Relaxed structures: Hf4C2SbAs

Films of Hf4C2SbAs with (11-20) faces were cut to different thicknesses. Each has the bulk's composition, and bare surfaces. Indices refer to the conventional cell of the ordered crystal (P-6m2). The in-plane lattice was held at the bulk's, and all atoms relaxed.

Hf4C2SbAs (P-6m2), relaxed in PBEsol:
{"group": "P-6m2", "cell": {"a": 3.377, "c": 13.096}, "sites": [["As", "1b", 0, 0, 0.5], ["C", "2h", "1/3", "2/3", 0.2627], ["Hf", "2g", 0, 0, 0.1714], ["Hf", "2i", "2/3", "1/3", 0.3563], ["Sb", "1e", "2/3", "1/3", 0]]}

The (11-20) surface of Hf4C2SbAs (P-6m2), 5.1 Å film, relaxed in r2SCAN:
24
Lattice="13.0749 0 0 0 5.9242 0 0 0 16.3749" pbc="T T F"
Sb 0 2.509 6.109
As 6.537 1.305 6.179
Hf 2.376 0.877 6.525
Hf 10.699 0.877 6.525
Hf 4.548 3.075 6.541
Hf 8.527 3.075 6.541
C 3.433 4.938 6.703
C 9.642 4.938 6.703
Hf 4.778 0.029 8.187
Hf 8.297 0.029 8.187
Sb 0 0.115 8.187
C 3.433 1.993 8.187
C 9.642 1.993 8.187
As 6.537 3.918 8.187
Hf 2.097 3.99 8.187
Hf 10.978 3.99 8.187
C 3.433 4.938 9.671
C 9.642 4.938 9.671
Hf 2.376 0.877 9.85
Hf 10.699 0.877 9.85
Hf 4.548 3.075 9.834
Hf 8.527 3.075 9.834
As 6.537 1.305 10.196
Sb 0 2.509 10.266

The (11-20) surface of Hf4C2SbAs (P-6m2), 5.1 Å film, relaxed in PBEsol:
24
Lattice="13.0957 0 0 0 5.849 0 0 0 16.3749" pbc="T T F"
Sb 0 2.524 6.2
As 6.548 1.278 6.265
Hf 2.375 0.871 6.541
Hf 10.721 0.871 6.541
Hf 4.546 3.027 6.555
Hf 8.549 3.027 6.555
C 3.433 4.874 6.699
C 9.663 4.874 6.699
Hf 4.774 0.029 8.187
Hf 8.321 0.029 8.187
Sb 0 0.122 8.187
C 3.43 1.967 8.187
C 9.666 1.967 8.187
As 6.548 3.841 8.187
Hf 2.109 3.921 8.187
Hf 10.987 3.921 8.187
C 3.433 4.874 9.676
C 9.663 4.874 9.676
Hf 2.375 0.871 9.834
Hf 10.721 0.871 9.834
Hf 4.546 3.027 9.82
Hf 8.549 3.027 9.82
As 6.548 1.278 10.11
Sb 0 2.524 10.174

The (11-20) surface of Hf4C2SbAs (P-6m2), 6.7 Å film, relaxed in r2SCAN:
32
Lattice="13.0749 0 0 0 5.9242 0 0 0 18.0623" pbc="T T F"
As 6.537 1.233 6.247
Sb 0 2.59 6.175
Hf 2.35 0.874 6.543
Hf 10.725 0.874 6.543
Hf 4.577 3.055 6.573
Hf 8.498 3.055 6.573
C 3.43 4.924 6.7
C 9.645 4.924 6.7
Sb 0 0.042 8.015
Hf 4.721 0.053 8.129
Hf 8.354 0.053 8.129
C 3.418 1.993 8.149
C 9.657 1.993 8.149
Hf 2.152 3.944 8.149
Hf 10.923 3.944 8.149
As 6.537 3.971 8.091
Hf 2.152 0.982 9.914
Hf 10.923 0.982 9.914
Hf 4.721 3.015 9.933
Hf 8.354 3.015 9.933
C 3.418 4.956 9.913
C 9.657 4.956 9.913
As 6.537 1.009 9.972
Sb 0 3.004 10.047
C 3.43 1.962 11.363
C 9.645 1.962 11.363
Hf 4.577 0.092 11.49
Hf 8.498 0.092 11.49
Hf 2.35 3.836 11.519
Hf 10.725 3.836 11.519
As 6.537 4.195 11.816
Sb 0 5.552 11.888

The (11-20) surface of Hf4C2SbAs (P-6m2), 6.7 Å film, relaxed in PBEsol:
32
Lattice="13.0957 0 0 0 5.849 0 0 0 18.0623" pbc="T T F"
As 6.548 1.216 6.337
Sb 0 2.601 6.261
Hf 2.34 0.866 6.574
Hf 10.756 0.866 6.574
Hf 4.577 3.015 6.605
Hf 8.518 3.015 6.605
C 3.425 4.863 6.696
C 9.671 4.863 6.696
Sb 0 0.04 8.041
As 6.548 3.909 8.105
Hf 4.707 0.045 8.154
Hf 8.389 0.045 8.154
C 3.421 1.963 8.166
C 9.675 1.963 8.166
Hf 2.165 3.886 8.168
Hf 10.93 3.886 8.168
Hf 2.165 0.961 9.894
Hf 10.93 0.961 9.894
Hf 4.707 2.969 9.908
Hf 8.389 2.969 9.908
C 3.421 4.888 9.897
C 9.675 4.888 9.897
As 6.548 0.984 9.957
Sb 0 2.965 10.021
C 3.425 1.939 11.367
C 9.671 1.939 11.367
Hf 4.577 0.091 11.457
Hf 8.518 0.091 11.457
Hf 2.34 3.791 11.489
Hf 10.756 3.791 11.489
As 6.548 4.14 11.726
Sb 0 5.525 11.801

The (11-20) surface of Hf4C2SbAs (P-6m2), 8.4 Å film, relaxed in r2SCAN:
40
Lattice="13.0749 0 0 0 5.9242 0 0 0 19.7497" pbc="T T F"
Sb 0 2.489 6.04
As 6.537 1.253 6.167
Hf 2.371 0.867 6.507
Hf 10.704 0.867 6.507
Hf 4.601 3.055 6.57
Hf 8.474 3.055 6.57
C 3.441 4.926 6.678
C 9.634 4.926 6.678
Sb 0 0.062 7.998
C 3.417 1.987 8.133
C 9.658 1.987 8.133
Hf 2.154 3.962 8.135
As 6.537 3.951 8.13
Hf 10.921 3.962 8.135
Hf 4.722 0.029 8.16
Hf 8.353 0.029 8.16
Hf 2.221 0.986 9.875
Hf 10.854 0.986 9.875
As 6.537 1.057 9.875
Sb 0 3.01 9.875
Hf 4.606 2.998 9.875
Hf 8.469 2.998 9.875
C 3.41 4.957 9.875
C 9.665 4.957 9.875
Hf 4.722 0.029 11.59
Hf 8.353 0.029 11.59
C 3.417 1.987 11.617
C 9.658 1.987 11.617
Hf 2.154 3.962 11.615
As 6.537 3.951 11.619
Hf 10.921 3.962 11.615
Sb 0 0.062 11.752
C 3.441 4.926 13.072
C 9.634 4.926 13.072
Hf 2.371 0.867 13.243
Hf 10.704 0.867 13.243
Hf 4.601 3.055 13.179
Hf 8.474 3.055 13.179
As 6.537 1.253 13.583
Sb 0 2.489 13.71

The (11-20) surface of Hf4C2SbAs (P-6m2), 8.4 Å film, relaxed in PBEsol:
40
Lattice="13.0957 0 0 0 5.849 0 0 0 19.7497" pbc="T T F"
Sb 0 2.522 6.152
As 6.548 1.239 6.278
Hf 2.356 0.866 6.551
Hf 10.74 0.866 6.551
Hf 4.592 3.014 6.604
Hf 8.504 3.014 6.604
C 3.437 4.866 6.693
C 9.658 4.866 6.693
Sb 0 0.06 8.033
Hf 4.716 0.026 8.178
Hf 8.379 0.026 8.178
C 3.419 1.956 8.157
C 9.677 1.956 8.157
Hf 2.159 3.901 8.155
As 6.548 3.882 8.151
Hf 10.937 3.901 8.155
Hf 2.228 0.964 9.875
As 6.548 1.033 9.875
Hf 10.868 0.964 9.875
Sb 0 2.968 9.875
Hf 4.607 2.954 9.875
Hf 8.489 2.954 9.875
C 3.413 4.888 9.875
C 9.682 4.888 9.875
Hf 4.716 0.026 11.572
Hf 8.379 0.026 11.572
C 3.419 1.956 11.593
C 9.677 1.956 11.593
Hf 2.159 3.901 11.594
As 6.548 3.882 11.599
Hf 10.937 3.901 11.594
Sb 0 0.06 11.717
Hf 4.592 3.014 13.146
Hf 8.504 3.014 13.146
C 3.437 4.866 13.056
C 9.658 4.866 13.056
Hf 2.356 0.866 13.199
Hf 10.74 0.866 13.199
As 6.548 1.239 13.471
Sb 0 2.522 13.597
